Relaxed structures: YAlO3

Hydrostatic pressure was applied to YAlO3. The atoms and the lattice relaxed at each pressure.

YAlO3 (Pnma), relaxed in BEEF-vdW (VASP):
{"group": "Pnma", "cell": {"a": 5.388, "b": 7.452, "c": 5.226}, "sites": [["Al", "4a", 0, 0, 0], ["O", "4c", 0.0239, 0.75, 0.0872], ["O", "8d", 0.2053, 0.5458, 0.7049], ["Y", "4c", 0.054, 0.25, 0.4875]]}

YAlO3 (Pnma), relaxed in LDA (CP2K):
{"group": "Pnma", "cell": {"a": 5.271, "b": 7.285, "c": 5.113}, "sites": [["Al", "4a", 0, 0, 0], ["O", "4c", 0.0221, 0.75, 0.0859], ["O", "8d", 0.2054, 0.5454, 0.7052], ["Y", "4c", 0.0552, 0.25, 0.4874]]}

YAlO3 (Pnma), at 3 GPa, relaxed in r2SCAN (our DFT code):
{"group": "Pnma", "cell": {"a": 5.295, "b": 7.346, "c": 5.16}, "sites": [["Al", "4a", 0, 0, 0], ["O", "4c", 0.0207, 0.75, 0.0831], ["O", "8d", 0.207, 0.5438, 0.7066], ["Y", "4c", 0.0517, 0.25, 0.4883]]}

YAlO3 (Pnma), at 3 GPa, relaxed in PBEsol (our DFT code):
{"group": "Pnma", "cell": {"a": 5.299, "b": 7.33, "c": 5.141}, "sites": [["Al", "4a", 0, 0, 0], ["O", "4c", 0.0221, 0.75, 0.0861], ["O", "8d", 0.2056, 0.5453, 0.705], ["Y", "4c", 0.0547, 0.25, 0.487]]}

YAlO3 (Pnma), at 3 GPa, relaxed in BEEF-vdW (VASP):
{"group": "Pnma", "cell": {"a": 5.356, "b": 7.416, "c": 5.203}, "sites": [["Al", "4a", 0, 0, 0], ["O", "4c", 0.0228, 0.75, 0.0862], ["O", "8d", 0.2057, 0.5453, 0.7051], ["Y", "4c", 0.0531, 0.25, 0.4879]]}

YAlO3 (Pnma), at 3 GPa, relaxed in LDA (CP2K):
{"group": "Pnma", "cell": {"a": 5.242, "b": 7.255, "c": 5.094}, "sites": [["Al", "4a", 0, 0, 0], ["O", "4c", 0.021, 0.75, 0.0849], ["O", "8d", 0.2059, 0.5448, 0.7056], ["Y", "4c", 0.0541, 0.25, 0.4877]]}

YAlO3 (Pnma), at 6 GPa, relaxed in r2SCAN (our DFT code):
{"group": "Pnma", "cell": {"a": 5.266, "b": 7.316, "c": 5.141}, "sites": [["Al", "4a", 0, 0, 0], ["O", "4c", 0.0196, 0.75, 0.0821], ["O", "8d", 0.2075, 0.5433, 0.707], ["Y", "4c", 0.0506, 0.25, 0.4886]]}

YAlO3 (Pnma), at 6 GPa, relaxed in PBEsol (our DFT code):
{"group": "Pnma", "cell": {"a": 5.269, "b": 7.299, "c": 5.121}, "sites": [["Al", "4a", 0, 0, 0], ["O", "4c", 0.021, 0.75, 0.0852], ["O", "8d", 0.206, 0.5448, 0.7053], ["Y", "4c", 0.0537, 0.25, 0.4874]]}

YAlO3 (Pnma), at 6 GPa, relaxed in BEEF-vdW (VASP):
{"group": "Pnma", "cell": {"a": 5.325, "b": 7.383, "c": 5.182}, "sites": [["Al", "4a", 0, 0, 0], ["O", "4c", 0.0217, 0.75, 0.0853], ["O", "8d", 0.2061, 0.5448, 0.7054], ["Y", "4c", 0.0521, 0.25, 0.4882]]}

YAlO3 (Pnma), at 6 GPa, relaxed in LDA (CP2K):
{"group": "Pnma", "cell": {"a": 5.213, "b": 7.226, "c": 5.076}, "sites": [["Al", "4a", 0, 0, 0], ["O", "4c", 0.02, 0.75, 0.0839], ["O", "8d", 0.2063, 0.5443, 0.706], ["Y", "4c", 0.053, 0.25, 0.488]]}

YAlO3 (Pnma), at 9 GPa, relaxed in r2SCAN (our DFT code):
{"group": "Pnma", "cell": {"a": 5.239, "b": 7.288, "c": 5.123}, "sites": [["Al", "4a", 0, 0, 0], ["O", "4c", 0.0186, 0.75, 0.0813], ["O", "8d", 0.2079, 0.5428, 0.7074], ["Y", "4c", 0.0495, 0.25, 0.489]]}

YAlO3 (Pnma), at 9 GPa, relaxed in PBEsol (our DFT code):
{"group": "Pnma", "cell": {"a": 5.241, "b": 7.27, "c": 5.103}, "sites": [["Al", "4a", 0, 0, 0], ["O", "4c", 0.0199, 0.75, 0.0842], ["O", "8d", 0.2063, 0.5443, 0.7056], ["Y", "4c", 0.0527, 0.25, 0.4877]]}

YAlO3 (Pnma), at 9 GPa, relaxed in BEEF-vdW (VASP):
{"group": "Pnma", "cell": {"a": 5.295, "b": 7.351, "c": 5.161}, "sites": [["Al", "4a", 0, 0, 0], ["O", "4c", 0.0207, 0.75, 0.0844], ["O", "8d", 0.2064, 0.5443, 0.7056], ["Y", "4c", 0.0512, 0.25, 0.4885]]}

YAlO3 (Pnma), at 9 GPa, relaxed in LDA (CP2K):
{"group": "Pnma", "cell": {"a": 5.185, "b": 7.198, "c": 5.059}, "sites": [["Al", "4a", 0, 0, 0], ["O", "4c", 0.0189, 0.75, 0.083], ["O", "8d", 0.2068, 0.5438, 0.7064], ["Y", "4c", 0.0519, 0.25, 0.4884]]}
